Relaxed structures: Mg2CdZnO4

The Zn and Cd atoms of Mg2CdZnO4 were arranged in different patterns on the sites that they share. All patterns used one cell of 24 atoms with 6 of these sites, and the atoms and the lattice relaxed.

Mg2CdZnO4 (C2/m), relaxed in PBEsol (VASP):
{"group": "C2/m", "cell": {"a": 5.349, "b": 9.26, "c": 10.24, "beta": 99.74}, "sites": [["Cd", "2b", 0, 0.5, 0], ["Cd", "4h", 0, 0.3347, 0.5], ["Mg", "4i", 0.2454, 0, 0.2457], ["Mg", "8j", 0.2491, 0.3338, 0.2459], ["O", "4i", 0.1076, 0, 0.8732], ["O", "4i", 0.1272, 0.5, 0.3554], ["O", "8j", 0.1107, 0.1578, 0.3632], ["O", "8j", 0.1292, 0.3248, 0.8684], ["Zn", "2c", 0, 0, 0.5], ["Zn", "4g", 0, 0.1666, 0]]}
